Relaxed structures: TaNbB2

The amount of Cl in TaNbB2 was varied, by putting it in place of one B atom (site 1 of 2) in cells of 28, 16 and 8 atoms. In each cell the atoms and the lattice relaxed.

Cl substituting for B (site 1 of 2) in TaNbB2 (Amm2), 7.14% Cl, relaxed in PBEsol (VASP):
28
Lattice="3.2163 6.5619 0 -3.2092 4.918 -4.3362 -3.2092 4.918 4.3362" pbc="T T T"
Nb -1.571 8.181 -3.056
Nb -1.569 11.506 -3.068
Ta -3.286 6.601 -1.277
Ta 0.074 6.604 -1.252
Ta -3.206 9.828 -1.258
Ta -0.064 9.796 -1.252
Cl -1.603 4.919 -0.701
B 1.643 4.922 -0.507
B -4.829 8.205 -0.531
B -1.62 8.184 -0.522
B 1.63 8.216 -0.522
B -4.796 11.469 -0.531
B -1.632 11.478 -0.507
B 0.018 1.648 0.508
B -3.224 8.19 0.508
B 0.005 8.2 0.532
B -3.224 11.473 0.507
B -3.184 14.763 0.507
B 0.266 4.924 0.679
B -0.255 11.476 0.679
Nb -1.607 3.306 1.227
Nb -1.599 6.532 1.227
Nb -4.812 9.837 1.197
Nb -1.63 9.812 1.268
Nb -1.628 13.137 1.28
Ta -3.21 4.928 3.078
Ta -3.13 8.155 3.059
Ta 0.005 8.2 3.064

Cl substituting for B (site 1 of 2) in TaNbB2 (Amm2), 12.5% Cl, relaxed in PBEsol (VASP):
16
Lattice="3.3001 -1.6448 4.309 -3.3001 1.6448 4.309 0.0044 -6.5697 0" pbc="T T T"
B -0.027 -1.643 0.526
B 0.264 -4.927 0.638
Ta -0.103 -1.69 3.047
Ta -0.094 -4.879 3.058
Cl 1.654 -6.571 3.612
B -1.646 -3.277 3.801
B 1.652 -3.286 3.765
B -1.651 -0.005 3.801
B 0.03 -3.284 4.835
B -0.261 -0.001 4.947
Nb -1.646 -4.926 5.533
Nb 1.662 -4.948 5.529
Nb 1.642 -1.624 5.529
Nb -1.648 -1.641 5.599
Ta 0.106 -3.237 7.356
Ta 0.097 -0.049 7.367

Cl substituting for B (site 1 of 2) in TaNbB2 (Amm2), 25% Cl, relaxed in PBEsol (VASP):
8
Lattice="-3.4977 3.2706 0.0021 3.4977 3.2706 0.0021 0 -1.6384 -4.2752" pbc="T T T"
B 0.305 0.041 -3.642
B -0.305 3.311 -3.64
Nb -1.749 1.546 -3.137
Nb 1.749 1.72 -3.012
Ta 0.111 0.02 -1.21
Ta -0.111 3.29 -1.208
Cl -1.749 1.442 -0.707
B 1.749 1.7 -0.53
